Orthorhombic HfTa2Co4Ge2Si2 from first principles

HfTa2Co4Ge2Si2 was derived from Zr3Co4Ge2Si2 (Immm) by replacing Zr by Ta, then replacing 33.3% of the Ta by Hf in an ordered pattern.

The geometry is from r2SCAN (our DFT code, 500 eV cutoff) under symmetry constraints. Single-point runs followed with the hybrid HSE06 (our DFT code). Values from PBEsol (our DFT code) follow a separate relaxation.

Computing times, on virtual CPUs of a shared AMD EPYC server
Method | k-points | One run
r2SCAN (our DFT code) | 9×9×9 | 2.9 min on 1 CPU
r2SCAN (VASP) | 9×9×9 | not given
PBEsol (our DFT code) | 9×9×9 | 2.4 min on 1 CPU
r2SCAN+rVV10 (our DFT code) | 9×9×9 | 1.7 min on 1 CPU
HSE06 (our DFT code) | 9×9×9 | 81 s on 16 CPUs
HSE12s (our DFT code) | 9×9×9 | 80 s on 16 CPUs
PBEsol+DMFT (w2dynamics) | 10×10×10 | not given
One run is the wall time to compute the 11-atom cell from scratch, at fixed geometry with those k-points, plus any analysis of its bands, orbitals and charges, which differs between methods. DMFT's k-points and times are for primitive cells, which can have fewer atoms, and one run covers its bands and all the iterations of its loop.

The properties listed below are for a state with no moment on Co. HSE06 tends to make a metal's bands too wide and its moments too large, so a GGA is often nearer to measurement. The density of states is a broadened average over interpolated bands, and can be 20% or more from the value at the Fermi level itself.

The crystal is orthorhombic (Immm). Its primitive cell in JSON:
{"lattice_angstrom": [[-3.7064, 0.0, 0.0], [0.0, 6.426, 0.0], [1.8532, -3.213, -6.2082]], "species": ["Si", "Si", "Co", "Co", "Co", "Co", "Ge", "Ge", "Hf", "Ta", "Ta"], "fractional": [[0.7846, 0.7846, 0.5692], [0.2154, 0.2154, 0.4308], [0.6804, 0.9782, 0.3609], [0.3196, 0.0218, 0.6391], [0.6804, 0.3827, 0.3609], [0.3196, 0.6173, 0.6391], [0.5, 0.6978, 0.0], [0.5, 0.3022, 0.0], [0.0, 0.0, 0.0], [0.1301, 0.6301, 0.2602], [0.8699, 0.3699, 0.7398]]}

At 0 K, the machine-learned potential PET-OMat-S finds no imaginary vibration in a supercell of 44 atoms. Its r2SCAN energy of mixing from Ta3Co4Ge2Si2 and Hf3Co4Ge2Si2 in the Immm structure is −23 meV/atom.

Method | Formation energy (eV/atom) | Volume per atom (Å³) | Density of states within 0.4 eV of E_F (states/eV per atom)
r2SCAN | −0.525 | 13.44 | 0.49
HSE06 | n/a | n/a | 0.30
PBEsol | −0.658 | 13.32 | 0.55

It has no band gap in r2SCAN. It has none in HSE06 or HSE12s either. Dynamical mean-field theory (PBEsol+DMFT in w2dynamics; U = 7.3 eV and J = 0.88 eV on Co d) describes the paramagnet at 600 K. Such results depend on U and J. The paramagnet is a Fermi liquid. It has a mass enhancement of 1.3 and no large unscreened d moment.